Relaxed structures: Hg2SiO4

One point defect at a time was put into Hg2SiO4: O vacancy; Hg vacancy. The perfect cell has 28 atoms. Its lattice was held, and the atoms relaxed.

A neutral O vacancy in Hg2SiO4 (Fddd), 28-atom cell, relaxed in PBE+D3(BJ) (VASP):
27
Lattice="-6.5306 0 0 0 -5.4258 -5.6933 0 -5.4258 5.6933" pbc="T T T"
O -2.57 -7.064 -3.705
O -3.883 -3.761 -3.741
Si -1.653 -8.13 -2.816
Hg -4.856 -6.165 -2.769
Hg -1.583 -4.722 -2.787
Si -4.839 -2.752 -2.836
O -0.747 -7.121 -1.852
O -5.726 -3.811 -1.933
O -0.917 -1.021 -1.018
O -5.623 -9.83 -0.861
O -4.036 -6.517 -0.773
O -2.22 -4.47 -0.784
Hg -3.271 -8.985 -0.022
Hg -6.512 -3.23 -0.031
Hg -3.145 -1.852 -0.017
Si -0.053 -0.049 -0.017
Hg -0.008 -7.462 0.056
Si -3.29 -5.343 0.085
O -0.968 -9.87 0.922
O -4.276 -4.344 0.915
O -5.631 -1.016 0.959
O -5.743 -7.144 1.941
O -0.706 -3.656 1.93
Hg -1.973 -6.138 2.219
Hg -5.055 -4.706 2.847
O -2.604 -3.749 3.724
O -3.93 -7.133 3.758

A neutral Hg vacancy in Hg2SiO4 (Fddd), 28-atom cell, spin-polarized, relaxed in PBE+D3(BJ) (VASP):
27
Lattice="-6.5306 0 0 0 -5.4258 -5.6933 0 -5.4258 5.6933" pbc="T T T"
O -2.508 -7.116 -3.809
O -4.002 -3.748 -3.763
Hg -4.898 -6.197 -2.847
Hg -1.633 -4.671 -2.847
O -0.758 -7.116 -1.884
O -5.794 -3.748 -1.93
O -5.629 -9.859 -0.924
O -4.349 -6.406 -0.899
O -2.362 -4.435 -0.915
O -0.844 -1.167 -0.801
Hg -3.082 -1.873 -0.12
Hg -3.317 -8.794 -0.003
Si -3.297 -5.47 -0.025
Hg -6.479 -3.368 0.003
Si -6.499 -0.044 0.025
Hg -0.184 -7.298 0.12
O -2.421 -6.593 0.801
O -0.903 -9.86 0.915
O -4.167 -4.433 0.924
O -5.447 -0.981 0.899
O -0.63 -3.668 1.946
O -5.801 -7.08 1.955
Si -4.898 -8.123 2.847
Hg -4.898 -4.821 2.847
Si -1.633 -2.725 2.847
O -3.995 -7.08 3.738
O -2.636 -3.668 3.747
